Relaxed structures: AlIn

In AlIn, one In atom in 16 was replaced by Zn or Pb. All runs used one cell of 32 atoms, in which the atoms and the lattice relaxed.

AlIn (P4/mmm), relaxed in r2SCAN+rVV10 (doubtful: the k-mesh, or the interpolation on it, may be too coarse):
{"group": "P4/mmm", "cell": {"a": 3.193, "c": 4.117}, "sites": [["Al", "1d", 0.5, 0.5, 0.5], ["In", "1a", 0, 0, 0]]}

Zn substituting for In in AlIn (P4/mmm), 1 in 16, relaxed in r2SCAN (doubtful: the k-mesh, or the interpolation on it, may be too coarse):
{"group": "I4/mmm", "cell": {"a": 8.673, "c": 17.716}, "sites": [["Al", "16n", 0, 0.2396, 0.1227], ["Al", "16n", 0, 0.2523, 0.3761], ["In", "2b", 0, 0, 0.5], ["In", "4c", 0, 0.5, 0], ["In", "4d", 0, 0.5, 0.25], ["In", "4e", 0, 0, 0.2535], ["In", "8f", 0.25, 0.25, 0.25], ["In", "8h", 0.2429, 0.2429, 0], ["Zn", "2a", 0, 0, 0]]}

Zn substituting for In in AlIn (P4/mmm), 1 in 16, relaxed in PBE (doubtful: the k-mesh, or the interpolation on it, may be too coarse):
{"group": "I4/mmm", "cell": {"a": 8.798, "c": 17.967}, "sites": [["Al", "16n", 0, 0.2389, 0.123], ["Al", "16n", 0, 0.2537, 0.3764], ["In", "2b", 0, 0, 0.5], ["In", "4c", 0, 0.5, 0], ["In", "4d", 0, 0.5, 0.25], ["In", "4e", 0, 0, 0.2545], ["In", "8f", 0.25, 0.25, 0.25], ["In", "8h", 0.2429, 0.2429, 0], ["Zn", "2a", 0, 0, 0]]}

Zn substituting for In in AlIn (P4/mmm), 1 in 16, relaxed in r2SCAN+rVV10 (doubtful: the k-mesh, or the interpolation on it, may be too coarse):
{"group": "I4/mmm", "cell": {"a": 8.616, "c": 17.719}, "sites": [["Al", "16n", 0, 0.2404, 0.1228], ["Al", "16n", 0, 0.252, 0.3761], ["In", "2b", 0, 0, 0.5], ["In", "4c", 0, 0.5, 0], ["In", "4d", 0, 0.5, 0.25], ["In", "4e", 0, 0, 0.2531], ["In", "8f", 0.25, 0.25, 0.25], ["In", "8h", 0.2426, 0.2426, 0], ["Zn", "2a", 0, 0, 0]]}

Pb substituting for In in AlIn (P4/mmm), 1 in 16, relaxed in r2SCAN (doubtful: the k-mesh, or the interpolation on it, may be too coarse):
{"group": "I4/mmm", "cell": {"a": 9.126, "c": 16.571}, "sites": [["Al", "16n", 0, 0.246, 0.374], ["Al", "16n", 0, 0.2632, 0.1256], ["In", "2b", 0, 0, 0.5], ["In", "4c", 0, 0.5, 0], ["In", "4d", 0, 0.5, 0.25], ["In", "4e", 0, 0, 0.2424], ["In", "8f", 0.25, 0.25, 0.25], ["In", "8h", 0.2477, 0.2477, 0.5], ["Pb", "2a", 0, 0, 0]]}

Pb substituting for In in AlIn (P4/mmm), 1 in 16, relaxed in PBE (doubtful: the k-mesh, or the interpolation on it, may be too coarse):
{"group": "I4/mmm", "cell": {"a": 9.265, "c": 16.76}, "sites": [["Al", "16n", 0, 0.246, 0.374], ["Al", "16n", 0, 0.2617, 0.1257], ["In", "2b", 0, 0, 0.5], ["In", "4c", 0, 0.5, 0], ["In", "4d", 0, 0.5, 0.25], ["In", "4e", 0, 0, 0.2428], ["In", "8f", 0.25, 0.25, 0.25], ["In", "8h", 0.2479, 0.2479, 0.5], ["Pb", "2a", 0, 0, 0]]}

Pb substituting for In in AlIn (P4/mmm), 1 in 16, relaxed in r2SCAN+rVV10 (doubtful: the k-mesh, or the interpolation on it, may be too coarse):
{"group": "I4/mmm", "cell": {"a": 9.085, "c": 16.488}, "sites": [["Al", "16n", 0, 0.2461, 0.374], ["Al", "16n", 0, 0.2626, 0.1257], ["In", "2b", 0, 0, 0.5], ["In", "4c", 0, 0.5, 0], ["In", "4d", 0, 0.5, 0.25], ["In", "4e", 0, 0, 0.2428], ["In", "8f", 0.25, 0.25, 0.25], ["In", "8h", 0.2477, 0.2477, 0.5], ["Pb", "2a", 0, 0, 0]]}
